Relaxed structures: HfZrS3Te

One point defect at a time was put into HfZrS3Te: S vacancy (site 2 of 3); Zr vacancy; S-on-Hf antisite. The perfect cell has 36 atoms. Its lattice was held, and the atoms relaxed.

HfZrS3Te (P-3m1), relaxed in r2SCAN+D3(BJ):
{"group": "P-3m1", "cell": {"a": 3.717, "c": 24.584}, "sites": [["Hf", "2c", 0, 0, 0.1181], ["S", "2d", "1/3", "2/3", 0.0614], ["S", "2d", "1/3", "2/3", 0.5603], ["S", "2d", "1/3", "2/3", 0.8249], ["Te", "2d", "1/3", "2/3", 0.306], ["Zr", "2c", 0, 0, 0.3851]]}

HfZrS3Te (P-3m1), relaxed in rVV10:
{"group": "P-3m1", "cell": {"a": 3.748, "c": 24.562}, "sites": [["Hf", "2c", 0, 0, 0.1176], ["S", "2d", "1/3", "2/3", 0.06], ["S", "2d", "1/3", "2/3", 0.5596], ["S", "2d", "1/3", "2/3", 0.8243], ["Te", "2d", "1/3", "2/3", 0.3042], ["Zr", "2c", 0, 0, 0.3851]]}

A neutral S vacancy (site 2 of 3) in HfZrS3Te (P-3m1), 36-atom cell, relaxed in r2SCAN+D3(BJ):
{"group": "P31m", "cell": {"a": 6.439, "c": 24.584}, "sites": [["Hf", "3c", 0, 0.3332, 0.8826], ["Hf", "3c", 0, 0.391, 0.1224], ["S", "1a", 0, 0, 0.5601], ["S", "1a", 0, 0, 0.8256], ["S", "2b", "1/3", "2/3", 0.0597], ["S", "2b", "1/3", "2/3", 0.5601], ["S", "2b", "1/3", "2/3", 0.8257], ["S", "3c", 0, 0.6666, 0.4388], ["S", "3c", 0, 0.6673, 0.9398], ["S", "3c", 0, 0.7069, 0.1729], ["Te", "1a", 0, 0, 0.3052], ["Te", "2b", "1/3", "2/3", 0.3048], ["Te", "3c", 0, 0.6667, 0.694], ["Zr", "3c", 0, 0.3333, 0.3841], ["Zr", "3c", 0, 0.3333, 0.6148]]}

A neutral S vacancy (site 2 of 3) in HfZrS3Te (P-3m1), 36-atom cell, relaxed in rVV10:
{"group": "P31m", "cell": {"a": 6.492, "c": 24.562}, "sites": [["Hf", "3c", 0, 0.3331, 0.883], ["Hf", "3c", 0, 0.3905, 0.1213], ["S", "1a", 0, 0, 0.5596], ["S", "1a", 0, 0, 0.8249], ["S", "2b", "1/3", "2/3", 0.0575], ["S", "2b", "1/3", "2/3", 0.5596], ["S", "2b", "1/3", "2/3", 0.8251], ["S", "3c", 0, 0.6666, 0.4397], ["S", "3c", 0, 0.6676, 0.9411], ["S", "3c", 0, 0.7059, 0.1732], ["Te", "1a", 0, 0, 0.3038], ["Te", "2b", "1/3", "2/3", 0.3033], ["Te", "3c", 0, 0.6667, 0.6958], ["Zr", "3c", 0, 0.3333, 0.6149], ["Zr", "3c", 0, 0.3334, 0.3844]]}

A neutral Zr vacancy in HfZrS3Te (P-3m1), 36-atom cell, relaxed in r2SCAN+D3(BJ):
{"group": "P31m", "cell": {"a": 6.439, "c": 24.584}, "sites": [["Hf", "1a", 0, 0, 0.1202], ["Hf", "1a", 0, 0, 0.8901], ["Hf", "2b", "1/3", "2/3", 0.1202], ["Hf", "2b", "1/3", "2/3", 0.8899], ["S", "3c", 0, 0.3334, 0.1769], ["S", "3c", 0, 0.3339, 0.9466], ["S", "3c", 0, 0.3339, 0.4353], ["S", "3c", 0, 0.6667, 0.0637], ["S", "3c", 0, 0.6677, 0.8334], ["S", "3c", 0, 0.6716, 0.5523], ["Te", "3c", 0, 0.454, 0.6955], ["Te", "3c", 0, 0.6672, 0.3023], ["Zr", "1a", 0, 0, 0.382], ["Zr", "2b", "1/3", "2/3", 0.3815], ["Zr", "2b", "1/3", "2/3", 0.5961]]}

A neutral Zr vacancy in HfZrS3Te (P-3m1), 36-atom cell, relaxed in rVV10:
{"group": "P31m", "cell": {"a": 6.492, "c": 24.562}, "sites": [["Hf", "1a", 0, 0, 0.1196], ["Hf", "1a", 0, 0, 0.8898], ["Hf", "2b", "1/3", "2/3", 0.1196], ["Hf", "2b", "1/3", "2/3", 0.8899], ["S", "3c", 0, 0.3334, 0.1775], ["S", "3c", 0, 0.3338, 0.9473], ["S", "3c", 0, 0.3341, 0.4363], ["S", "3c", 0, 0.6667, 0.0623], ["S", "3c", 0, 0.6676, 0.8323], ["S", "3c", 0, 0.6744, 0.5524], ["Te", "3c", 0, 0.4505, 0.697], ["Te", "3c", 0, 0.6673, 0.301], ["Zr", "1a", 0, 0, 0.3826], ["Zr", "2b", "1/3", "2/3", 0.3819], ["Zr", "2b", "1/3", "2/3", 0.5961]]}

A neutral S-on-Hf antisite in HfZrS3Te (P-3m1), 36-atom cell, relaxed in r2SCAN+D3(BJ):
{"group": "P31m", "cell": {"a": 6.439, "c": 24.584}, "sites": [["Hf", "1a", 0, 0, 0.1183], ["Hf", "2b", "1/3", "2/3", 0.1186], ["Hf", "2b", "1/3", "2/3", 0.8722], ["S", "1a", 0, 0, 0.8994], ["S", "3c", 0, 0.3031, 0.938], ["S", "3c", 0, 0.3326, 0.1754], ["S", "3c", 0, 0.3333, 0.4399], ["S", "3c", 0, 0.6525, 0.8229], ["S", "3c", 0, 0.6656, 0.0615], ["S", "3c", 0, 0.6663, 0.5607], ["Te", "3c", 0, 0.3328, 0.6945], ["Te", "3c", 0, 0.6666, 0.3062], ["Zr", "1a", 0, 0, 0.3853], ["Zr", "1a", 0, 0, 0.615], ["Zr", "2b", "1/3", "2/3", 0.3853], ["Zr", "2b", "1/3", "2/3", 0.6154]]}

A neutral S-on-Hf antisite in HfZrS3Te (P-3m1), 36-atom cell, relaxed in rVV10:
{"group": "P31m", "cell": {"a": 6.492, "c": 24.562}, "sites": [["Hf", "1a", 0, 0, 0.1176], ["Hf", "2b", "1/3", "2/3", 0.1177], ["Hf", "2b", "1/3", "2/3", 0.8725], ["S", "1a", 0, 0, 0.9016], ["S", "3c", 0, 0.3091, 0.9401], ["S", "3c", 0, 0.3326, 0.1757], ["S", "3c", 0, 0.3333, 0.4406], ["S", "3c", 0, 0.6529, 0.8221], ["S", "3c", 0, 0.6655, 0.0598], ["S", "3c", 0, 0.6663, 0.5599], ["Te", "3c", 0, 0.3327, 0.6962], ["Te", "3c", 0, 0.6666, 0.3044], ["Zr", "1a", 0, 0, 0.3853], ["Zr", "1a", 0, 0, 0.6149], ["Zr", "2b", "1/3", "2/3", 0.3854], ["Zr", "2b", "1/3", "2/3", 0.6154]]}
